Computed properties of W3SiC4 (P-43m)

W3SiC4 was built from SiC (F-43m) by replacing 75% of the Si by W in an ordered pattern.

How was it computed?
VASP relaxed the cell in PBEsol, with PBE PAW potentials (C, Si, W_sv), a 520 eV cutoff, Gaussian smearing of 0.1 eV. A copy was also relaxed with the machine-learned potential PET-OMat-S and revPBE (Quantum ESPRESSO).

Computing times, on virtual CPUs of a shared server
Method | k-points | One run
PBEsol (VASP) | 9×9×9 | not given
revPBE (Quantum ESPRESSO) | 9×9×9 | 78 s on 2 CPUs
r2SCAN (GPAW) | 9×9×9 | not given
PET-OMat-S | n/a | under 1 s on 1 CPU
One run is the wall time to compute the 8-atom cell from scratch, at fixed geometry with those k-points, plus any analysis of its bands, orbitals and charges, which differs between methods.

The density of states is a broadened average over interpolated bands, and can be 20% or more from the value at the Fermi level itself. The formation energy's elemental references include diamond-cubic C.

Where are the atoms?
data_W3SiC4
_symmetry_space_group_name_H-M 'P-43m'
_symmetry_Int_Tables_number 215
_cell_length_a 4.598
_cell_length_b 4.598
_cell_length_c 4.598
_cell_angle_alpha 90
_cell_angle_beta 90
_cell_angle_gamma 90
loop_
_atom_site_label
_atom_site_fract_x
_atom_site_fract_y
_atom_site_fract_z
C1 0.2354 0.2354 0.2354
W1 0 0.5 0.5
Si1 0 0 0

What is known of its stability?
At 0 K, PBEsol finds no imaginary vibration at the zone centre. In PBEsol it is unstable against its elements.

What does the calculation predict?
Formation energy (eV/atom): PBEsol gives 0.487, PET-OMat-S gives 0.472, revPBE gives 0.439
Volume per atom (Å³): PBEsol gives 12.15, PET-OMat-S gives 12.43, revPBE gives 12.47
Bulk modulus (GPa): PBEsol gives 258, PET-OMat-S gives 235
Density of states within 0.4 eV of E_F (states/eV per atom): PBEsol gives 0.50, revPBE gives 0.52
Shear modulus (GPa): PBEsol gives 71, PET-OMat-S gives 45
Debye temperature from elasticity (K): PBEsol gives 376, PET-OMat-S gives 302

It has no band gap in PBEsol, and the states at the Fermi level are mainly W d.